Relaxed structures: LaY3As4

One point defect at a time was put into LaY3As4: La-on-Y antisite (site 1 of 2); Y-on-La antisite; La interstitial. The perfect cell has 32 atoms. Its lattice was held, and the atoms relaxed.

A neutral La-on-Y antisite (site 1 of 2) in LaY3As4 (Cmmm), 32-atom cell, relaxed in r2SCAN:
{"group": "Immm", "cell": {"a": 8.375, "b": 11.841, "c": 16.756}, "sites": [["As", "4g", 0, 0.2543, 0], ["As", "4h", 0, 0.2497, 0.5], ["As", "8l", 0, 0.2546, 0.2504], ["As", "8m", 0.2396, 0.5, 0.1243], ["As", "8m", 0.2467, 0.5, 0.3717], ["La", "2a", 0, 0, 0], ["La", "2b", 0, 0.5, 0.5], ["La", "2c", 0, 0, 0.5], ["La", "4i", 0, 0, 0.2529], ["Y", "2d", 0, 0.5, 0], ["Y", "4j", 0, 0.5, 0.2491], ["Y", "16o", 0.2485, 0.2505, 0.1255]]}

A neutral La-on-Y antisite (site 1 of 2) in LaY3As4 (Cmmm), 32-atom cell, relaxed in PBEsol:
{"group": "Immm", "cell": {"a": 8.265, "b": 11.683, "c": 16.524}, "sites": [["As", "4g", 0, 0.2543, 0], ["As", "4h", 0, 0.2498, 0.5], ["As", "8l", 0, 0.2545, 0.2504], ["As", "8m", 0.2397, 0.5, 0.1242], ["As", "8m", 0.2465, 0.5, 0.3717], ["La", "2a", 0, 0, 0], ["La", "2b", 0, 0.5, 0.5], ["La", "2c", 0, 0, 0.5], ["La", "4i", 0, 0, 0.2531], ["Y", "2d", 0, 0.5, 0], ["Y", "4j", 0, 0.5, 0.2491], ["Y", "16o", 0.2486, 0.2504, 0.1255]]}

A neutral Y-on-La antisite in LaY3As4 (Cmmm), 32-atom cell, relaxed in r2SCAN:
{"group": "Immm", "cell": {"a": 8.375, "b": 11.841, "c": 16.756}, "sites": [["As", "4g", 0, 0.2493, 0], ["As", "4h", 0, 0.2544, 0.5], ["As", "8l", 0, 0.2547, 0.2505], ["As", "8m", 0.2399, 0.5, 0.1255], ["As", "8m", 0.2466, 0.5, 0.3781], ["La", "2c", 0, 0, 0.5], ["La", "4i", 0, 0, 0.2492], ["Y", "2a", 0, 0, 0], ["Y", "2b", 0, 0.5, 0.5], ["Y", "2d", 0, 0.5, 0], ["Y", "4j", 0, 0.5, 0.2523], ["Y", "16o", 0.2489, 0.2494, 0.1245]]}

A neutral Y-on-La antisite in LaY3As4 (Cmmm), 32-atom cell, relaxed in PBEsol:
{"group": "Immm", "cell": {"a": 8.265, "b": 11.683, "c": 16.524}, "sites": [["As", "4g", 0, 0.2496, 0], ["As", "4h", 0, 0.2545, 0.5], ["As", "8l", 0, 0.2546, 0.2505], ["As", "8m", 0.24, 0.5, 0.1256], ["As", "8m", 0.2466, 0.5, 0.3781], ["La", "2c", 0, 0, 0.5], ["La", "4i", 0, 0, 0.2492], ["Y", "2a", 0, 0, 0], ["Y", "2b", 0, 0.5, 0.5], ["Y", "2d", 0, 0.5, 0], ["Y", "4j", 0, 0.5, 0.2528], ["Y", "16o", 0.2489, 0.2495, 0.1246]]}

A neutral La interstitial in LaY3As4 (Cmmm), 32-atom cell, relaxed in r2SCAN:
33
Lattice="-8.3752 0 0 -4.1876 -5.9206 8.3781 -4.1876 5.9206 8.3781" pbc="T T T"
As -6.2 0.024 2.095
As -2.056 0.051 2.095
La -8.303 -0.061 4.243
As -8.302 2.932 4.167
As -4.134 2.939 4.175
As -4.166 -2.939 4.348
Y -4.124 0.193 4.528
Y -6.221 2.949 6.233
Y -10.397 2.953 6.203
Y -10.408 -2.972 6.334
As -10.431 -0.023 6.343
Y -6.209 -2.968 6.364
As -6.187 -0.013 6.356
As -12.451 2.824 8.241
As -8.354 2.982 8.22
La -12.491 5.86 8.324
As -12.49 -2.988 8.4
As -8.321 -2.981 8.392
Y -12.493 -0.119 8.374
La -8.315 -0.017 8.428
Y -10.422 -2.995 10.473
Y -6.207 -3.01 10.473
As -6.113 -0.189 10.473
As -10.511 -0.13 10.473
Y -10.728 2.622 10.473
La -5.936 2.673 10.473
Y -8.318 4.362 10.473
La -8.315 -0.017 12.517
Y -12.493 -0.119 12.571
As -12.451 2.824 12.704
As -14.563 -0.013 14.589
As -10.431 -0.023 14.603
Y -12.5 0.193 16.418

A neutral La interstitial in LaY3As4 (Cmmm), 32-atom cell, relaxed in PBEsol:
33
Lattice="-8.2646 0 0 -4.1323 -5.8414 8.2621 -4.1323 5.8414 8.2621" pbc="T T T"
As -6.129 0.023 2.066
As -2.016 0.051 2.066
As -8.192 2.89 4.103
La -8.193 -0.066 4.189
As -4.11 -2.907 4.307
Y -4.07 0.179 4.449
Y -10.263 2.912 6.101
Y -6.135 2.909 6.135
Y -10.267 -2.932 6.258
Y -6.131 -2.929 6.292
As -10.288 -0.021 6.26
As -6.11 -0.013 6.272
As -12.29 2.786 8.116
As -8.243 2.935 8.086
La -12.326 5.775 8.204
As -12.325 -2.951 8.291
As -8.211 -2.936 8.287
Y -12.328 -0.114 8.258
La -8.205 -0.01 8.32
Y -10.283 -2.958 10.328
Y -6.125 -2.971 10.328
As -6.03 -0.183 10.328
As -10.375 -0.13 10.328
Y -10.581 2.603 10.328
La -5.868 2.655 10.328
Y -8.206 4.291 10.328
La -8.205 -0.01 12.335
As -8.211 -2.936 12.368
Y -12.328 -0.114 12.397
As -12.29 2.786 12.539
As -14.375 -0.013 14.383
As -10.288 -0.021 14.395
Y -12.334 0.179 16.206
